Mg2Zr2AgPdIn2 (P-4m2)

This crystal was derived from MgZrPdZn (F-43m) by replacing Zn by In, then replacing 50% of the Pd by Au in an ordered pattern, then replacing Au by Ag.

Method
The geometry is from r2SCAN (VASP, 450 eV cutoff) under symmetry constraints. Values from PBEsol (VASP) and the machine-learned potential SevenNet-l3i5 follow a separate relaxation.

Computing times, on virtual CPUs of a shared AMD EPYC server
Method | k-points | One run
r2SCAN (VASP) | 8×8×6 | 1.8 min on 4 CPUs
PBEsol (VASP) | 8×8×6 | 72 s on 2 CPUs
SevenNet-l3i5 | n/a | under 1 s on 1 CPU
One run is the wall time to compute the 8-atom cell from scratch, at fixed geometry with those k-points, plus any analysis of its bands, orbitals and charges, which differs between methods.

Optical values are for the mean permittivity over polarisations, from direct transitions, broadened by 0.1 eV or more, and lack excitons, local fields and phonons. They have a k-mesh of their own (12×12×10), which can leave them a few per cent off. Free electrons have Gaussian fillings of 0.2 eV here, and an assumed damping of 0.1 eV. In tests on known metals, the reflectance of orange or red light was typically 5 points off, but up to 30 in coloured ones such as copper and gold. In tests on known crystals, the index and extinction at 193 nm were typically 0.1 off, and at times 0.6. The density of states is a broadened average over interpolated bands, and can be 20% or more from the value at the Fermi level itself.

Structure
The crystal is tetragonal (P-4m2). Its primitive cell in POSCAR format:
Mg2Zr2AgPdIn2
1.0
3.427 0 3.427
-3.427 0 3.427
0 -6.7715 0
Mg In Zr Ag Pd
2 2 2 1 1
Direct
0 0 0.9955
0.5 0.5 0.5045
0.5 0 0.75
0 0.5 0.25
0 0 0.507
0.5 0.5 0.993
0.5 0 0.25
0 0.5 0.75

Properties
Property | Method and value
Formation energy (eV/atom) | r2SCAN gives −0.326, PBEsol gives −0.311, SevenNet-l3i5 gives −0.280
Volume per atom (Å³) | r2SCAN gives 19.88, PBEsol gives 19.42, SevenNet-l3i5 gives 20.32
Reflectance at 589 nm (%) | r2SCAN gives 45.9, PBEsol gives 47.8
Refractive index at 589 nm | r2SCAN gives 2.74, PBEsol gives 2.97
Extinction coefficient at 193 nm | r2SCAN gives 2.53, PBEsol gives 2.54
Density of states at E_F (states/eV per atom) | r2SCAN gives 0.38, PBEsol gives 0.41

It has no band gap in r2SCAN.

Stability
At 0 K, SevenNet-l3i5 finds it unstable, with imaginary vibration at the zone centre (down to 34i cm⁻¹).